Crystal record: AgCu7 (P2/m)

The starting structure is a calculated one from the Open Quantum Materials Database.

How was it computed?
The geometry is from PBEsol (VASP, 500 eV cutoff) under symmetry constraints. Values from the machine-learned potential PET-OMat-S follow a separate relaxation.

Computing times, on virtual CPUs of a shared AMD EPYC server
Method | k-points | One run
PBEsol (VASP) | 9×16×5 | 2.1 min on 8 CPUs
r2SCAN (VASP) | 9×16×5 | 5.4 min on 12 CPUs
RPA@r2SCAN (VASP) | n/a | 5 h on 16 CPUs
PET-OMat-S | n/a | under 1 s on 1 CPU
One run is the wall time to compute the 8-atom cell from scratch, at fixed geometry with those k-points, plus any analysis of its bands, orbitals and charges, which differs between methods. The RPA's time for a cell covers about twenty starts of its program, on the primitive cell and several k-meshes, which count as one run.

The density of states is a broadened average over interpolated bands, and can be 20% or more from the value at the Fermi level itself.

Where are the atoms?
data_AgCu7
_symmetry_space_group_name_H-M 'P2/m'
_symmetry_Int_Tables_number 10
_cell_length_a 4.444
_cell_length_b 2.603
_cell_length_c 8.514
_cell_angle_alpha 90
_cell_angle_beta 100.79
_cell_angle_gamma 90
loop_
_atom_site_label
_atom_site_fract_x
_atom_site_fract_y
_atom_site_fract_z
Cu1 0 0 0
Cu2 0.5 0.5 0
Cu3 0 0.5 0.5
Cu4 0.7547 0 0.2442
Cu5 0.244 0.5 0.2387
Ag1 0.5 0 0.5

What is known of its stability?
At 0 K, PET-OMat-S finds no imaginary vibration in a supercell of 64 atoms. In PBEsol it is unstable against its elements. The RPA's numerical error is about 5 meV per atom in a crystal with a clear gap and 15 in one without, or at times three times that, so it doesn't resolve smaller differences. In RPA@r2SCAN (VASP), at the PBEsol geometry and so with some strain energy, this crystal's formation energy from the elements is 0.038 eV/atom.

What does the calculation predict?
Property | Method and value
Formation energy (eV/atom) | PBEsol gives 0.054, PET-OMat-S gives 0.056
Volume per atom (Å³) | PBEsol gives 12.09, PET-OMat-S gives 12.61
Bulk modulus (GPa) | PET-OMat-S gives 133
Density of states at E_F (states/eV per atom) | PBEsol gives 0.28

It has no band gap in PBEsol, and the states at the Fermi level are mainly Cu d and Cu p. The tight-binding model GFN1-xTB disagrees on the volume per atom, giving 14.65 Å³.